Relaxed structures: Al4SbPAs2

One point defect at a time was put into Al4SbPAs2: P vacancy; As-on-P antisite. The perfect cell has 32 atoms. Its lattice was held, and the atoms relaxed.

Al4SbPAs2 (Pm), relaxed in r2SCAN (VASP):
{"group": "Pm", "cell": {"a": 6.673, "b": 4.055, "c": 7.028, "beta": 90.0}, "sites": [["Al", "1a", 0.4928, 0, 0.6493], ["Al", "1a", 0.9974, 0, 0.3273], ["Al", "1b", 0.0252, 0.5, 0.8416], ["Al", "1b", 0.4807, 0.5, 0.1818], ["As", "1a", 0.1257, 0, 0.6615], ["As", "1a", 0.6233, 0, 0.3274], ["P", "1b", 0.1211, 0.5, 0.1735], ["Sb", "1b", 0.6298, 0.5, 0.8377]]}

A neutral P vacancy in Al4SbPAs2 (Pm), 32-atom cell, spin-polarized, relaxed in r2SCAN (VASP):
31
Lattice="0 7.0273 6.6726 0 -7.0278 6.6731 8.11 -0.0002 6.6728" pbc="T T T"
As 0.01 -2.296 2.43
Al 0.031 2.447 3.34
Al 2.027 -1.284 3.432
As 0.009 -4.663 5.828
P 2.027 -1.215 5.847
As 0.035 2.387 5.807
As 4.02 2.387 5.807
Al 6.06 1.124 6.49
Al 2.027 1.096 6.561
Al 0.076 -2.302 6.767
Al 3.979 -2.302 6.767
Sb 2.027 -5.941 9.003
Sb 6.077 1.145 9.133
As 4.045 4.731 9.102
Sb 2.027 1.086 9.234
As 0.083 -2.252 9.316
As 3.972 -2.252 9.316
Al 4.024 -4.581 10.013
Al 4.057 2.488 10.042
Al 6.108 -1.291 10.122
Al 2.027 -1.208 10.637
P 6.213 -1.213 12.527
As 4.046 2.365 12.501
P 5.952 5.814 12.527
Al 2.027 0.944 12.987
Al 6.105 1.124 13.163
Al 4.17 -2.247 13.251
Al 7.995 4.78 13.251
Sb 6.088 1.145 15.806
Al 8.108 2.488 16.715
Al 6.057 -1.291 16.795

A neutral P vacancy in Al4SbPAs2 (Pm), 32-atom cell, spin-polarized, relaxed in PBE (VASP):
31
Lattice="0 7.0857 6.721 0 -7.0859 6.7213 8.1814 -0.0001 6.7212" pbc="T T T"
As 0.016 -2.31 2.422
Al 0.034 2.47 3.355
Al 2.045 -1.288 3.452
As 0.039 2.383 5.847
As 4.051 2.383 5.847
P 2.045 -1.231 5.886
Al 6.122 1.123 6.534
Al 2.045 1.081 6.628
Al 0.072 -2.305 6.828
Al 4.019 -2.305 6.828
Sb 2.045 -5.986 9.052
As 4.074 4.776 9.143
Sb 6.13 1.156 9.199
Sb 2.045 1.05 9.337
As 0.1 -2.254 9.407
As 3.99 -2.254 9.407
Al 4.057 -4.616 10.077
Al 0.008 2.512 10.098
Al 4.083 2.512 10.098
Al 6.163 -1.304 10.192
Al 2.045 -1.237 10.861
As 8.177 -4.679 12.584
P 6.247 -1.228 12.614
As 4.095 2.407 12.584
P 6.025 5.858 12.614
Al 2.045 1.006 13.061
Al 4.174 -2.278 13.305
Al 6.151 1.123 13.255
Al 8.098 4.808 13.305
Sb 6.142 1.156 15.92
Al 6.109 -1.304 16.913

A neutral As-on-P antisite in Al4SbPAs2 (Pm), 32-atom cell, relaxed in r2SCAN (VASP):
32
Lattice="0 7.0273 6.6726 0 -7.0278 6.6731 8.11 -0.0002 6.6728" pbc="T T T"
Al 2.027 -1.278 3.458
As 4.069 2.367 5.836
P 2.027 -1.214 5.859
Al 2.027 1.12 6.496
Al 6.09 1.106 6.51
Al -0.001 -2.292 6.678
Al 4.056 -2.292 6.678
Sb 6.085 1.137 9.145
Sb 2.027 1.152 9.128
Sb 2.027 -5.878 9.159
As 4.064 -2.305 9.168
As 8.101 -2.307 9.202
As 4.064 4.721 9.202
Al 4.06 -4.559 10.062
Al 2.027 -1.28 10.073
Al 6.077 -1.279 10.142
Al 4.058 2.457 10.062
Al 8.105 2.469 10.062
As 8.102 -4.637 12.509
As 2.027 -1.222 12.539
P 6.088 -1.219 12.537
As 4.063 2.391 12.508
As 8.096 2.367 12.508
P 6.077 5.808 12.537
Al 6.075 1.106 13.183
Al 2.027 1.173 13.199
Al 4.104 -2.33 13.388
Al 8.061 4.697 13.387
As 8.101 -2.306 15.841
Sb 6.08 1.137 15.818
Al 8.107 2.457 16.734
Al 6.088 -1.279 16.814

A neutral As-on-P antisite in Al4SbPAs2 (Pm), 32-atom cell, relaxed in PBE (VASP):
32
Lattice="0 7.0857 6.721 0 -7.0859 6.7213 8.1814 -0.0001 6.7212" pbc="T T T"
Al 2.045 -1.286 3.488
P 2.045 -1.225 5.903
As 4.106 2.384 5.878
Al 2.045 1.124 6.54
Al 6.144 1.109 6.556
Al 4.092 -2.306 6.721
Sb 2.045 -5.926 9.229
As 4.101 -2.321 9.233
Sb 6.139 1.145 9.213
Sb 2.045 1.161 9.194
As 8.172 -2.322 9.272
As 4.1 4.763 9.272
Al 4.096 -4.596 10.13
Al 2.045 -1.288 10.145
Al 4.093 2.476 10.129
Al 8.176 2.49 10.129
Al 6.13 -1.286 10.221
As 8.172 -4.675 12.599
As 2.045 -1.234 12.632
P 6.142 -1.23 12.63
As 4.1 2.411 12.599
As 8.166 2.384 12.599
P 6.13 5.855 12.63
Al 6.129 1.109 13.277
Al 2.045 1.183 13.295
Al 8.18 -2.306 13.442
Al 4.145 -2.348 13.484
Al 8.127 4.737 13.484
Sb 6.133 1.145 15.934
As 8.171 -2.321 15.954
Al 6.142 -1.286 16.942
Al 8.179 2.476 16.85
